Relaxed structures: PtNi3

Films of PtNi3 with (11-20) faces were cut to different thicknesses. Each has the bulk's composition, and bare surfaces. Indices refer to the conventional cell of the ordered crystal (R-3m). On the cubic axes of the simpler crystal in which Ni and Pt aren't told apart, (11-20) is of the type {110}. The in-plane lattice was held at the bulk's, and all atoms relaxed.

PtNi3 (R-3m), spin-polarized, relaxed in PBEsol:
{"group": "R-3m", "cell": {"a": 2.599, "c": 24.4}, "sites": [["Ni", "3a", 0, 0, 0], ["Ni", "6c", 0, 0, 0.255], ["Pt", "3b", 0, 0, 0.5]]}

The (11-20) surface of PtNi3 (R-3m), 3.9 Å film, spin-polarized, relaxed in PBEsol:
12
Lattice="8.2704 -0.0001 0 -0.8167 4.4268 0 0 0 15.599" pbc="T T F"
Pt 4.135 0 6.45
Ni 1.781 1.092 6.657
Ni -0.408 2.213 6.692
Ni 5.672 3.335 6.657
Ni 0 0 7.799
Ni 6.048 1.093 7.799
Pt 3.727 2.213 7.799
Ni 1.405 3.333 7.799
Ni 1.781 1.092 8.942
Ni -0.408 2.213 8.907
Ni 5.672 3.335 8.942
Pt 4.135 0 9.149

The (11-20) surface of PtNi3 (R-3m), 3.9 Å film, spin-polarized, relaxed in r2SCAN:
12
Lattice="8.3579 0.0076 0 -0.8212 4.4515 0 0 0 15.599" pbc="T T F"
Pt 4.179 0.004 6.488
Ni 1.786 1.104 6.662
Ni -0.411 2.226 6.689
Ni 5.751 3.355 6.662
Ni 0 0 7.799
Ni 6.137 1.117 7.799
Pt 3.768 2.23 7.799
Ni 1.4 3.342 7.799
Ni 1.786 1.104 8.937
Ni -0.411 2.226 8.91
Ni 5.751 3.355 8.937
Pt 4.179 0.004 9.111

The (11-20) surface of PtNi3 (R-3m), 5.2 Å film, spin-polarized, relaxed in PBEsol:
16
Lattice="8.2704 -0.0001 0 -0.8167 4.4268 0 0 0 16.8985" pbc="T T F"
Pt 4.135 0 6.419
Ni 1.764 1.089 6.728
Ni -0.408 2.213 6.747
Ni 5.69 3.338 6.728
Pt 3.727 2.213 7.725
Ni 0 0 7.813
Ni 6.064 1.088 7.755
Ni 1.389 3.339 7.755
Ni 1.798 1.126 9.143
Ni -0.408 2.213 9.086
Ni 5.656 3.301 9.143
Pt 4.135 0 9.174
Ni 0 0 10.152
Ni 6.098 1.125 10.17
Ni 1.355 3.302 10.17
Pt 3.727 2.213 10.479

The (11-20) surface of PtNi3 (R-3m), 6.5 Å film, spin-polarized, relaxed in PBEsol:
20
Lattice="8.2704 -0.0001 0 -0.8167 4.4268 0 0 0 18.1979" pbc="T T F"
Pt 4.135 0 6.433
Ni 1.754 1.073 6.724
Ni 5.699 3.354 6.724
Ni -0.408 2.213 6.777
Pt 3.727 2.213 7.682
Ni 0 0 7.847
Ni 6.069 1.114 7.798
Ni 1.384 3.313 7.798
Pt 4.135 0 9.099
Ni 1.78 1.113 9.099
Ni -0.408 2.213 9.099
Ni 5.674 3.314 9.099
Ni 0 0 10.351
Ni 6.069 1.114 10.4
Ni 1.384 3.313 10.4
Pt 3.727 2.213 10.516
Ni -0.408 2.213 11.421
Ni 1.754 1.073 11.474
Ni 5.699 3.354 11.474
Pt 4.135 0 11.765

The (11-20) surface of PtNi3 (R-3m), 6.5 Å film, spin-polarized, relaxed in r2SCAN:
20
Lattice="8.3579 0.0076 0 -0.8212 4.4515 0 0 0 18.1979" pbc="T T F"
Pt 4.179 0.004 6.422
Ni 1.768 1.084 6.703
Ni 5.768 3.375 6.703
Ni -0.411 2.226 6.755
Pt 3.768 2.23 7.671
Ni 0 0 7.847
Ni 6.13 1.129 7.796
Ni 1.407 3.33 7.796
Pt 4.179 0.004 9.099
Ni 1.794 1.126 9.099
Ni -0.411 2.226 9.099
Ni 5.743 3.333 9.099
Ni 0 0 10.35
Ni 6.13 1.129 10.402
Ni 1.407 3.33 10.402
Pt 3.768 2.23 10.527
Ni -0.411 2.226 11.443
Ni 1.768 1.084 11.495
Ni 5.768 3.375 11.495
Pt 4.179 0.004 11.776

The (11-20) surface of PtNi3 (R-3m), 7.8 Å film, spin-polarized, relaxed in PBEsol:
24
Lattice="8.2704 -0.0001 0 -0.8167 4.4268 0 0 0 19.4974" pbc="T T F"
Pt 4.135 0 6.402
Ni 1.752 1.067 6.748
Ni 5.702 3.36 6.748
Ni -0.408 2.213 6.805
Pt 3.727 2.213 7.681
Ni 6.073 1.112 7.828
Ni 1.381 3.314 7.828
Ni 0 0 7.899
Pt 4.135 0 9.067
Ni 1.774 1.108 9.133
Ni -0.408 2.213 9.132
Ni 5.68 3.318 9.133
Ni 0 0 10.365
Ni 6.088 1.105 10.364
Pt 3.727 2.213 10.43
Ni 1.365 3.322 10.364
Ni -0.408 2.213 11.598
Ni 1.789 1.101 11.669
Ni 5.665 3.326 11.669
Pt 4.135 0 11.816
Ni 0 0 12.692
Ni 6.11 1.147 12.75
Ni 1.344 3.28 12.75
Pt 3.727 2.213 13.096

The (11-20) surface of PtNi3 (R-3m), 7.8 Å film, spin-polarized, relaxed in r2SCAN:
24
Lattice="8.3579 0.0076 0 -0.8212 4.4515 0 0 0 19.4974" pbc="T T F"
Pt 4.179 0.004 6.412
Ni 1.766 1.089 6.738
Ni 5.77 3.37 6.738
Ni -0.411 2.226 6.8
Pt 3.768 2.23 7.686
Ni 6.146 1.122 7.821
Ni 1.391 3.337 7.821
Ni 0 0 7.884
Pt 4.179 0.004 9.061
Ni 1.789 1.119 9.122
Ni -0.411 2.226 9.127
Ni 5.748 3.34 9.122
Ni 0 0 10.371
Ni 6.159 1.114 10.375
Pt 3.768 2.23 10.436
Ni 1.378 3.345 10.375
Ni -0.411 2.226 11.614
Ni 1.801 1.111 11.676
Ni 5.735 3.348 11.676
Pt 4.179 0.004 11.811
Ni 0 0 12.698
Ni 6.181 1.144 12.759
Ni 1.356 3.315 12.759
Pt 3.768 2.23 13.086
